Relaxed structures: TaWO4

Biaxial strain was applied to TaWO4 in the (001) plane. Positive strain is tensile. Indices refer to the conventional cell of the ordered crystal (Cmmm). On the tetragonal axes of the simpler crystal in which W and Ta aren't told apart, (001) is of the type {001}. The atoms and the rest of the lattice relaxed, so that the only stress is the imposed one.

TaWO4 (Cmmm), -1% biaxial strain in the (001) plane, relaxed in PBE (GPAW):
{"group": "Cmmm", "cell": {"a": 6.984, "b": 7.027, "c": 2.813}, "sites": [["O", "4h", 0.217, 0, 0.5], ["O", "4i", 0, 0.287, 0], ["Ta", "2a", 0, 0, 0], ["W", "2c", 0, 0.5, 0.5]]}

TaWO4 (Cmmm), +1% biaxial strain in the (001) plane, relaxed in PBE (GPAW):
{"group": "Cmmm", "cell": {"a": 7.125, "b": 7.169, "c": 2.77}, "sites": [["O", "4h", 0.2187, 0, 0.5], ["O", "4i", 0, 0.286, 0], ["Ta", "2a", 0, 0, 0], ["W", "2c", 0, 0.5, 0.5]]}

TaWO4 (Cmmm), +2% biaxial strain in the (001) plane, relaxed in PBE (GPAW):
{"group": "Cmmm", "cell": {"a": 7.195, "b": 7.24, "c": 2.753}, "sites": [["O", "4h", 0.2191, 0, 0.5], ["O", "4i", 0, 0.2859, 0], ["Ta", "2a", 0, 0, 0], ["W", "2c", 0, 0.5, 0.5]]}

TaWO4 (Cmmm), +2% biaxial strain in the (001) plane, other dimensions held, relaxed in PBE (GPAW):
{"group": "Cmmm", "cell": {"a": 7.195, "b": 7.24, "c": 2.789}, "sites": [["O", "4h", 0.2181, 0, 0.5], ["O", "4i", 0, 0.2867, 0], ["Ta", "2a", 0, 0, 0], ["W", "2c", 0, 0.5, 0.5]]}
